Tetragonal Pb2CoZnSe4 from first principles

This crystal was built from Pb2CuHgO4 (P4/mmm; itself made from HgBa2CuO4 by substitution) by replacing Cu by Co, then replacing Hg by Zn, then replacing O by Se.

Method
Structure relaxed by PBEsol in our DFT code. Also run on that structure: PBE+U (VASP; U = 4 eV on Co d, U = 7.5 eV on Zn d) and revTPSS (VASP).

Computing times, on virtual CPUs of a shared Intel Xeon (Granite Rapids) server
Method | k-points | One run
PBEsol (our DFT code) | 8×8×4 | 1.8 min on 4 CPUs
PBE+U (VASP) | 8×8×4 | not given
revTPSS (VASP) | 8×8×4 | not given
One run is the wall time to compute the 8-atom cell from scratch, at fixed geometry with those k-points, plus any analysis of its bands, orbitals and charges, which differs between methods.

A machine-learned potential finds that this structure, once disturbed, distorts and gains at least 86 meV per atom. The density of states is a broadened average over interpolated bands, and can be 20% or more from the value at the Fermi level itself. Bulk Pb2CoZnSe4 was computed with parallel spins. At its relaxed geometry under PBEsol, the lower of two antiparallel starts ends about 35 meV per magnetic atom higher, and no other order was tried.

Structure
The crystal is tetragonal (P4/mmm). Its primitive cell in JSON:
{"lattice_angstrom": [[4.6213, 0.0, 0.0], [0.0, 4.6213, 0.0], [0.0, 0.0, 10.2852]], "species": ["Se", "Se", "Se", "Se", "Co", "Zn", "Pb", "Pb"], "fractional": [[0.0, 0.0, 0.7798], [0.0, 0.0, 0.2202], [0.0, 0.5, 0.5], [0.5, 0.0, 0.5], [0.0, 0.0, 0.5], [0.0, 0.0, 0.0], [0.5, 0.5, 0.6976], [0.5, 0.5, 0.3024]]}

Properties
Method | Formation energy (eV/atom) | Spin moment per atom (μB) | Volume per atom (Å³) | Density of states at E_F (states/eV per atom)
PBEsol | −0.106 | 0.19 | 27.46 | 0.59
PBE+U | n/a | 0.15 | n/a | 0.17
revTPSS | n/a | 0.18 | n/a | 0.36

It has no band gap in PBEsol, and the states at the Fermi level are mainly Co d. With 11×11×6 k-points in place of 8×8×4, PBEsol gives a spin moment per atom of 0.23 μB.